Relaxed structures from a DFT study of Sc on C's site in C (Fd-3m)

They can include metastable forms, forms that only their symmetry keeps from distorting, and reference structures, such as a clean host or a free molecule. Many lattices were held, and may come from another functional.

A supercell with the defect (63 C and 1 Sc atoms, charge -1), relaxed in r2SCAN:
64
Lattice="0 0 7.1222 0 -7.1222 0 7.1222 0 0" pbc="T T T"
Sc 0.443 -6.677 0.445
C 4.004 -6.677 0.445
C 2.257 -4.863 0.417
C 0.443 -3.116 0.445
C 4.004 -3.116 0.445
C 5.752 -1.368 0.417
C 5.752 -4.863 0.473
C 2.257 -1.368 0.473
C 3.115 -5.79 1.332
C 1.33 -4.005 1.332
C 4.869 -3.98 1.326
C 3.14 -2.251 1.326
C 6.679 -2.226 1.332
C 4.894 -0.441 1.332
C 6.477 -5.588 1.534
C 1.532 -0.644 1.534
C 3.996 -4.896 2.226
C 2.224 -3.124 2.226
C 5.784 -3.107 2.226
C 4.013 -1.336 2.226
C 2.257 -6.705 2.258
C 5.752 -6.649 2.258
C 0.415 -4.863 2.258
C 0.471 -1.368 2.258
C 1.33 -5.79 3.117
C 4.869 -5.796 3.142
C 3.111 -4.009 3.113
C 6.684 -3.98 3.142
C 1.324 -2.251 3.142
C 4.898 -2.222 3.113
C 3.14 -0.436 3.142
C 6.679 -0.441 3.117
C 0.443 -6.677 4.006
C 4.004 -6.677 4.006
C 2.224 -4.896 3.998
C 5.784 -4.896 4.015
C 0.443 -3.116 4.006
C 4.004 -3.116 4.006
C 2.224 -1.336 4.015
C 5.784 -1.336 3.998
C 3.14 -5.796 4.871
C 6.679 -5.79 4.896
C 1.324 -3.98 4.871
C 4.898 -4.009 4.9
C 6.684 -2.251 4.871
C 3.111 -2.222 4.9
C 1.33 -0.441 4.896
C 4.869 -0.436 4.871
C 5.752 -6.705 5.754
C 2.257 -6.649 5.754
C 0.471 -4.863 5.754
C 4.013 -4.896 5.786
C 2.224 -3.107 5.786
C 5.784 -3.124 5.786
C 0.415 -1.368 5.754
C 3.996 -1.336 5.786
C 1.532 -5.588 6.478
C 6.476 -0.644 6.478
C 4.894 -5.79 6.681
C 3.14 -3.98 6.686
C 6.679 -4.005 6.681
C 4.869 -2.251 6.686
C 1.33 -2.226 6.681
C 3.115 -0.441 6.681

A supercell with the defect (215 C and 1 Sc atoms, charge -1), relaxed in r2SCAN:
216
Lattice="0 0 10.6834 0 -10.6834 0 10.6834 0 0" pbc="T T T"
Sc 0.463 -10.256 0.428
C 4.011 -10.238 0.446
C 7.562 -10.238 0.445
C 5.787 -8.455 0.445
C 2.267 -8.415 0.417
C 0.445 -6.672 0.445
C 4.028 -6.656 0.442
C 7.548 -6.658 0.448
C 2.228 -4.896 0.445
C 5.787 -4.897 0.445
C 9.346 -4.897 0.445
C 0.444 -3.121 0.446
C 4.027 -3.136 0.449
C 7.546 -3.137 0.442
C 9.305 -1.377 0.417
C 5.787 -1.338 0.445
C 9.31 -8.42 0.474
C 2.266 -1.376 0.478
C 3.123 -9.351 1.333
C 6.673 -9.345 1.338
C 1.333 -7.56 1.332
C 4.9 -7.563 1.336
C 8.421 -7.531 1.332
C 3.12 -5.783 1.336
C 6.669 -5.778 1.335
C 10.236 -5.782 1.338
C 1.338 -4.011 1.339
C 4.906 -4.015 1.336
C 8.453 -4.009 1.336
C 3.154 -2.264 1.333
C 6.674 -2.23 1.336
C 10.241 -2.232 1.333
C 4.901 -0.447 1.339
C 8.45 -0.442 1.332
C 10.044 -9.154 1.529
C 1.542 -0.652 1.549
C 5.787 -10.238 2.228
C 4.007 -8.458 2.225
C 7.553 -8.451 2.233
C 2.225 -6.676 2.225
C 5.785 -6.674 2.228
C 9.341 -6.662 2.233
C 0.445 -4.897 2.228
C 4.01 -4.899 2.228
C 7.565 -4.895 2.228
C 2.233 -3.133 2.234
C 5.789 -3.119 2.228
C 9.349 -3.117 2.225
C 4.023 -1.343 2.234
C 7.566 -1.335 2.225
C 2.267 -10.267 2.269
C 9.31 -10.21 2.264
C 0.417 -8.42 2.264
C 0.474 -1.376 2.269
C 1.333 -9.351 3.124
C 4.9 -9.348 3.121
C 3.114 -7.569 3.115
C 6.671 -7.563 3.12
C 1.336 -5.784 3.121
C 4.896 -5.788 3.117
C 8.454 -5.781 3.12
C 3.12 -4.013 3.121
C 6.678 -4.006 3.117
C 10.238 -4.009 3.121
C 4.903 -2.23 3.121
C 8.459 -2.224 3.115
C 6.674 -0.445 3.121
C 10.241 -0.442 3.124
C 8.421 -9.352 3.152
C 10.242 -7.531 3.152
C 1.332 -2.265 3.156
C 3.155 -0.442 3.156
C 0.445 -10.238 4.011
C 4.028 -10.241 4.027
C 7.548 -10.235 4.026
C 2.225 -8.459 4.007
C 5.785 -8.455 4.009
C 9.341 -8.451 4.021
C 0.442 -6.658 4.026
C 4.006 -6.678 4.006
C 7.565 -6.675 4.008
C 2.228 -4.899 4.01
C 5.787 -4.897 4.007
C 9.346 -4.895 4.009
C 0.448 -3.137 4.027
C 4.009 -3.118 4.009
C 7.568 -3.116 4.006
C 2.234 -1.343 4.023
C 5.789 -1.338 4.01
C 9.349 -1.335 4.007
C 3.12 -9.347 4.9
C 6.669 -9.348 4.905
C 10.236 -9.345 4.901
C 1.336 -7.563 4.9
C 4.896 -7.566 4.896
C 8.454 -7.563 4.902
C 3.117 -5.787 4.896
C 6.676 -5.786 4.897
C 10.238 -5.778 4.905
C 1.335 -4.015 4.906
C 4.897 -4.007 4.898
C 8.456 -4.006 4.896
C 3.12 -2.23 4.904
C 6.678 -2.227 4.896
C 10.238 -2.23 4.9
C 1.338 -0.447 4.902
C 4.906 -0.445 4.906
C 8.453 -0.445 4.9
C 2.228 -10.238 5.787
C 5.787 -10.238 5.787
C 9.346 -10.238 5.787
C 0.445 -8.455 5.787
C 4.01 -8.455 5.784
C 7.565 -8.455 5.789
C 2.228 -6.674 5.784
C 5.787 -6.676 5.787
C 9.346 -6.674 5.789
C 0.445 -4.897 5.787
C 4.007 -4.896 5.787
C 7.566 -4.897 5.787
C 2.228 -3.119 5.79
C 5.787 -3.117 5.787
C 9.345 -3.119 5.784
C 0.445 -1.338 5.787
C 4.009 -1.338 5.79
C 7.564 -1.338 5.784
C 1.338 -9.345 6.673
C 4.906 -9.348 6.668
C 8.453 -9.348 6.674
C 3.12 -7.563 6.671
C 6.678 -7.566 6.678
C 10.238 -7.563 6.674
C 1.335 -5.777 6.668
C 4.897 -5.786 6.676
C 8.456 -5.788 6.678
C 3.117 -4.005 6.678
C 6.676 -4.007 6.676
C 10.238 -4.015 6.668
C 1.335 -2.23 6.675
C 4.895 -2.226 6.678
C 8.453 -2.23 6.671
C 3.12 -0.445 6.675
C 6.667 -0.445 6.668
C 10.235 -0.447 6.673
C 4.027 -10.235 7.547
C 7.546 -10.241 7.546
C 0.448 -6.656 7.546
C 0.441 -3.136 7.547
C 0.444 -10.238 7.562
C 5.789 -8.455 7.564
C 9.349 -8.458 7.567
C 2.233 -8.449 7.551
C 4.009 -6.674 7.565
C 7.568 -6.678 7.568
C 2.228 -4.894 7.564
C 5.787 -4.896 7.566
C 9.345 -4.899 7.564
C 4.005 -3.115 7.568
C 7.565 -3.118 7.565
C 2.224 -1.334 7.568
C 5.784 -1.338 7.564
C 9.339 -1.343 7.551
C 3.154 -9.35 8.419
C 1.332 -7.527 8.418
C 10.24 -2.264 8.419
C 8.417 -0.442 8.418
C 10.241 -9.351 8.451
C 6.674 -9.347 8.453
C 4.903 -7.563 8.454
C 8.459 -7.569 8.459
C 3.12 -5.779 8.454
C 6.678 -5.787 8.457
C 10.238 -5.783 8.453
C 1.335 -4.009 8.454
C 4.895 -4.005 8.457
C 8.453 -4.013 8.454
C 3.113 -2.223 8.46
C 6.67 -2.23 8.454
C 1.33 -0.44 8.451
C 4.899 -0.445 8.454
C 9.305 -10.267 9.307
C 2.266 -10.206 9.307
C 5.787 -10.238 9.346
C 7.566 -8.459 9.349
C 0.474 -8.415 9.307
C 4.023 -8.449 9.34
C 2.234 -6.66 9.34
C 5.789 -6.674 9.345
C 9.349 -6.676 9.349
C 0.445 -4.896 9.346
C 4.009 -4.894 9.346
C 7.564 -4.899 9.345
C 2.224 -3.116 9.35
C 5.784 -3.119 9.346
C 9.339 -3.133 9.34
C 0.413 -1.376 9.307
C 4.006 -1.334 9.35
C 7.55 -1.343 9.34
C 1.542 -9.134 10.032
C 10.025 -0.652 10.032
C 8.45 -9.351 10.241
C 4.901 -9.345 10.236
C 6.674 -7.563 10.238
C 10.241 -7.56 10.241
C 3.155 -7.527 10.242
C 1.338 -5.782 10.236
C 4.906 -5.777 10.239
C 8.453 -5.784 10.238
C 3.12 -4.009 10.239
C 6.667 -4.015 10.239
C 10.235 -4.011 10.236
C 8.417 -2.265 10.242
C 1.33 -2.232 10.243
C 4.899 -2.23 10.239
C 3.122 -0.44 10.243
C 6.672 -0.447 10.236

A supercell with the defect (63 C and 1 Sc atoms, charge -1), relaxed in HSE06 with r2SCAN's correction to the forces for the k-mesh:
64
Lattice="0 0 7.0868 0 -7.0868 0 7.0868 0 0" pbc="T T T"
Sc 0.444 -6.645 0.442
C 3.987 -6.645 0.442
C 2.25 -4.838 0.417
C 0.444 -3.101 0.442
C 3.987 -3.101 0.443
C 5.724 -1.364 0.417
C 5.725 -4.839 0.467
C 2.25 -1.364 0.467
C 3.101 -5.76 1.327
C 1.325 -3.985 1.327
C 4.846 -3.96 1.321
C 3.125 -2.24 1.321
C 6.646 -2.215 1.327
C 4.87 -0.439 1.327
C 6.444 -5.558 1.528
C 1.527 -0.641 1.529
C 2.25 -6.67 2.248
C 5.725 -6.62 2.248
C 3.98 -4.872 2.215
C 0.419 -4.839 2.248
C 2.216 -3.109 2.215
C 5.758 -3.094 2.215
C 0.469 -1.364 2.248
C 3.995 -1.33 2.215
C 1.325 -5.76 3.102
C 4.846 -5.766 3.127
C 3.097 -3.988 3.098
C 6.652 -3.96 3.127
C 1.32 -2.24 3.127
C 4.874 -2.211 3.098
C 3.125 -0.434 3.127
C 6.646 -0.439 3.102
C 0.444 -6.645 3.985
C 3.987 -6.644 3.986
C 2.216 -4.872 3.978
C 5.758 -4.872 3.993
C 0.443 -3.101 3.986
C 3.987 -3.101 3.986
C 2.216 -1.33 3.993
C 5.758 -1.33 3.978
C 3.125 -5.766 4.847
C 1.32 -3.96 4.847
C 6.652 -2.239 4.847
C 4.846 -0.434 4.847
C 6.646 -5.76 4.872
C 4.874 -3.988 4.876
C 3.097 -2.211 4.876
C 1.325 -0.439 4.872
C 5.724 -6.67 5.723
C 2.25 -6.619 5.723
C 0.469 -4.838 5.723
C 0.418 -1.364 5.723
C 3.995 -4.872 5.756
C 2.216 -3.094 5.756
C 5.758 -3.109 5.756
C 3.98 -1.33 5.756
C 1.527 -5.558 6.446
C 6.444 -0.641 6.445
C 4.87 -5.76 6.648
C 6.646 -3.985 6.648
C 1.325 -2.215 6.648
C 3.1 -0.439 6.648
C 3.125 -3.96 6.653
C 4.846 -2.24 6.653

A supercell with the defect (63 C and 1 Sc atoms, charge -1), relaxed in PBEsol with r2SCAN's correction to the forces for the k-mesh:
64
Lattice="0 0 7.1099 0 -7.1099 0 7.1099 0 0" pbc="T T T"
Sc 0.445 -6.666 0.444
C 4 -6.666 0.444
C 2.255 -4.856 0.419
C 0.445 -3.111 0.444
C 4 -3.111 0.444
C 5.745 -1.367 0.419
C 5.745 -4.856 0.468
C 2.255 -1.367 0.468
C 3.111 -5.779 1.331
C 1.329 -3.998 1.331
C 4.862 -3.973 1.326
C 3.135 -2.246 1.326
C 6.668 -2.222 1.331
C 4.886 -0.441 1.331
C 6.464 -5.575 1.534
C 1.533 -0.644 1.534
C 3.993 -4.888 2.222
C 2.223 -3.119 2.222
C 5.777 -3.104 2.222
C 4.008 -1.335 2.222
C 2.255 -6.691 2.254
C 5.745 -6.642 2.254
C 0.421 -4.856 2.254
C 0.47 -1.367 2.254
C 1.329 -5.779 3.112
C 4.862 -5.784 3.137
C 3.107 -4.001 3.109
C 6.673 -3.973 3.137
C 1.324 -2.246 3.137
C 4.89 -2.218 3.109
C 3.135 -0.435 3.137
C 6.668 -0.441 3.112
C 0.445 -6.666 3.998
C 4 -6.666 3.998
C 2.223 -4.888 3.991
C 5.777 -4.888 4.006
C 0.445 -3.111 3.998
C 4 -3.111 3.998
C 2.223 -1.335 4.006
C 5.777 -1.335 3.991
C 3.135 -5.784 4.864
C 6.668 -5.779 4.888
C 1.324 -3.973 4.864
C 4.89 -4.001 4.892
C 3.107 -2.218 4.892
C 6.673 -2.246 4.864
C 1.329 -0.441 4.888
C 4.862 -0.435 4.864
C 5.745 -6.691 5.743
C 2.255 -6.642 5.743
C 0.47 -4.856 5.743
C 0.421 -1.367 5.743
C 4.008 -4.888 5.775
C 2.223 -3.104 5.775
C 5.777 -3.119 5.775
C 3.993 -1.335 5.775
C 1.533 -5.575 6.466
C 6.464 -0.644 6.466
C 4.886 -5.779 6.669
C 3.135 -3.973 6.675
C 6.668 -3.998 6.669
C 1.329 -2.222 6.669
C 4.862 -2.246 6.675
C 3.111 -0.441 6.669
